Relaxed structures: Cd2STe

In Cd2STe, every Cd atom was replaced by Mg, Zn or Hg. Each began in the structure of Cd2STe, and the atoms and the lattice relaxed within its symmetry.

Mg2STe (Cm), relaxed in r2SCAN (VASP):
{"group": "Cm", "cell": {"a": 28.039, "b": 4.276, "c": 7.402, "beta": 94.53}, "sites": [["Mg", "2a", 0.0089, 0.5, 0.5006], ["Mg", "2a", 0.1098, 0.5, 0.88], ["Mg", "2a", 0.1179, 0, 0.3616], ["Mg", "2a", 0.2484, 0, 0.781], ["Mg", "2a", 0.26, 0.5, 0.2289], ["Mg", "2a", 0.3756, 0, 0.0969], ["Mg", "2a", 0.3815, 0.5, 0.6536], ["Mg", "2a", 0.4972, 0.5, 0.0044], ["S", "2a", 0.0226, 0.5, 0.8484], ["S", "2a", 0.0304, 0, 0.3362], ["S", "2a", 0.2868, 0, 0.0922], ["S", "2a", 0.4079, 0.5, 0.9763], ["Te", "2a", 0.1491, 0, 0.7192], ["Te", "2a", 0.1599, 0.5, 0.211], ["Te", "2a", 0.2831, 0.5, 0.6006], ["Te", "2a", 0.4108, 0, 0.4591]]}

Mg2STe (Cm), relaxed in PBEsol (VASP):
{"group": "Cm", "cell": {"a": 27.968, "b": 4.265, "c": 7.377, "beta": 94.43}, "sites": [["Mg", "2a", 0.0028, 0, 0.9952], ["Mg", "2a", 0.1184, 0, 0.3465], ["Mg", "2a", 0.1244, 0.5, 0.9047], ["Mg", "2a", 0.2392, 0, 0.7703], ["Mg", "2a", 0.2522, 0.5, 0.2174], ["Mg", "2a", 0.382, 0.5, 0.6403], ["Mg", "2a", 0.3907, 0, 0.1189], ["Mg", "2a", 0.4907, 0, 0.4992], ["S", "2a", 0.0921, 0, 0.0232], ["S", "2a", 0.213, 0.5, 0.9071], ["S", "2a", 0.4697, 0.5, 0.6641], ["S", "2a", 0.4781, 0, 0.1516], ["Te", "2a", 0.089, 0.5, 0.5423], ["Te", "2a", 0.2169, 0, 0.3981], ["Te", "2a", 0.3393, 0, 0.7898], ["Te", "2a", 0.3514, 0.5, 0.2813]]}

Zn2STe (Cm), relaxed in r2SCAN (VASP):
{"group": "Cm", "cell": {"a": 26.629, "b": 4.077, "c": 7.048, "beta": 94.86}, "sites": [["S", "2a", 0.092, 0, 0.0227], ["S", "2a", 0.2139, 0.5, 0.911], ["S", "2a", 0.4689, 0.5, 0.6618], ["S", "2a", 0.4761, 0, 0.152], ["Te", "2a", 0.0899, 0.5, 0.5355], ["Te", "2a", 0.2169, 0, 0.4032], ["Te", "2a", 0.3418, 0, 0.7885], ["Te", "2a", 0.3497, 0.5, 0.2787], ["Zn", "2a", 0.0019, 0, 0.996], ["Zn", "2a", 0.1191, 0, 0.3453], ["Zn", "2a", 0.1246, 0.5, 0.8975], ["Zn", "2a", 0.2421, 0, 0.7735], ["Zn", "2a", 0.2508, 0.5, 0.2257], ["Zn", "2a", 0.3811, 0.5, 0.6342], ["Zn", "2a", 0.3888, 0, 0.1236], ["Zn", "2a", 0.4922, 0, 0.5006]]}

Zn2STe (Cm), relaxed in PBEsol (VASP):
{"group": "Cm", "cell": {"a": 26.466, "b": 4.049, "c": 7.0, "beta": 94.86}, "sites": [["S", "2a", 0.092, 0, 0.0212], ["S", "2a", 0.214, 0.5, 0.912], ["S", "2a", 0.4687, 0.5, 0.662], ["S", "2a", 0.4767, 0, 0.1525], ["Te", "2a", 0.0899, 0.5, 0.5355], ["Te", "2a", 0.2168, 0, 0.4039], ["Te", "2a", 0.3414, 0, 0.7886], ["Te", "2a", 0.3499, 0.5, 0.2779], ["Zn", "2a", 0.0019, 0, 0.9955], ["Zn", "2a", 0.1188, 0, 0.3438], ["Zn", "2a", 0.1248, 0.5, 0.8977], ["Zn", "2a", 0.2417, 0, 0.7742], ["Zn", "2a", 0.2512, 0.5, 0.2267], ["Zn", "2a", 0.3808, 0.5, 0.6341], ["Zn", "2a", 0.3894, 0, 0.1226], ["Zn", "2a", 0.492, 0, 0.5016]]}

Hg2STe (Cm), relaxed in r2SCAN (VASP):
{"group": "Cm", "cell": {"a": 29.009, "b": 4.426, "c": 7.658, "beta": 94.92}, "sites": [["Hg", "2a", 0.0008, 0, 0.9914], ["Hg", "2a", 0.1186, 0, 0.3441], ["Hg", "2a", 0.1254, 0.5, 0.8939], ["Hg", "2a", 0.2411, 0, 0.7676], ["Hg", "2a", 0.2536, 0.5, 0.2348], ["Hg", "2a", 0.377, 0.5, 0.6316], ["Hg", "2a", 0.3911, 0, 0.12], ["Hg", "2a", 0.4935, 0, 0.5116], ["S", "2a", 0.0919, 0, 0.0189], ["S", "2a", 0.2147, 0.5, 0.9143], ["S", "2a", 0.467, 0.5, 0.6621], ["S", "2a", 0.4781, 0, 0.1554], ["Te", "2a", 0.0903, 0.5, 0.5352], ["Te", "2a", 0.2163, 0, 0.4024], ["Te", "2a", 0.3403, 0, 0.792], ["Te", "2a", 0.3503, 0.5, 0.2746]]}

Hg2STe (Cm), relaxed in PBEsol (VASP):
{"group": "Cm", "cell": {"a": 28.785, "b": 4.38, "c": 7.593, "beta": 94.98}, "sites": [["Hg", "2a", 0.0068, 0.5, 0.4921], ["Hg", "2a", 0.1093, 0.5, 0.8785], ["Hg", "2a", 0.1219, 0, 0.3687], ["Hg", "2a", 0.2473, 0, 0.7667], ["Hg", "2a", 0.2582, 0.5, 0.23], ["Hg", "2a", 0.375, 0, 0.1065], ["Hg", "2a", 0.3809, 0.5, 0.6552], ["Hg", "2a", 0.4992, 0.5, 0.008], ["S", "2a", 0.022, 0.5, 0.8445], ["S", "2a", 0.0325, 0, 0.3385], ["S", "2a", 0.2855, 0, 0.0863], ["S", "2a", 0.4082, 0.5, 0.9805], ["Te", "2a", 0.1504, 0, 0.7252], ["Te", "2a", 0.1594, 0.5, 0.2082], ["Te", "2a", 0.2836, 0.5, 0.5958], ["Te", "2a", 0.4098, 0, 0.4651]]}

Hg2STe (Cm), held on the lattice of Cd2STe, relaxed in r2SCAN (VASP):
{"group": "Cm", "cell": {"a": 28.808, "b": 4.401, "c": 7.603, "beta": 94.76}, "sites": [["Hg", "2a", 0.0007, 0, 0.9893], ["Hg", "2a", 0.1182, 0, 0.3442], ["Hg", "2a", 0.1256, 0.5, 0.8954], ["Hg", "2a", 0.2401, 0, 0.7657], ["Hg", "2a", 0.2544, 0.5, 0.2346], ["Hg", "2a", 0.3762, 0.5, 0.633], ["Hg", "2a", 0.3921, 0, 0.1193], ["Hg", "2a", 0.4932, 0, 0.5119], ["S", "2a", 0.0919, 0, 0.0183], ["S", "2a", 0.2148, 0.5, 0.9147], ["S", "2a", 0.4666, 0.5, 0.6619], ["S", "2a", 0.4792, 0, 0.1558], ["Te", "2a", 0.0902, 0.5, 0.5366], ["Te", "2a", 0.2162, 0, 0.4006], ["Te", "2a", 0.3397, 0, 0.794], ["Te", "2a", 0.351, 0.5, 0.2746]]}

Hg2STe (Cm), held on the lattice of Cd2STe, relaxed in PBEsol (VASP):
{"group": "Cm", "cell": {"a": 28.547, "b": 4.358, "c": 7.533, "beta": 94.82}, "sites": [["Hg", "2a", 0.0007, 0, 0.9901], ["Hg", "2a", 0.1187, 0, 0.3441], ["Hg", "2a", 0.125, 0.5, 0.8942], ["Hg", "2a", 0.241, 0, 0.7688], ["Hg", "2a", 0.2533, 0.5, 0.2328], ["Hg", "2a", 0.3771, 0.5, 0.6326], ["Hg", "2a", 0.3919, 0, 0.1222], ["Hg", "2a", 0.4928, 0, 0.5093], ["S", "2a", 0.0918, 0, 0.018], ["S", "2a", 0.2146, 0.5, 0.9135], ["S", "2a", 0.467, 0.5, 0.6613], ["S", "2a", 0.4792, 0, 0.1559], ["Te", "2a", 0.0901, 0.5, 0.5354], ["Te", "2a", 0.2164, 0, 0.4028], ["Te", "2a", 0.3401, 0, 0.7946], ["Te", "2a", 0.3502, 0.5, 0.2745]]}
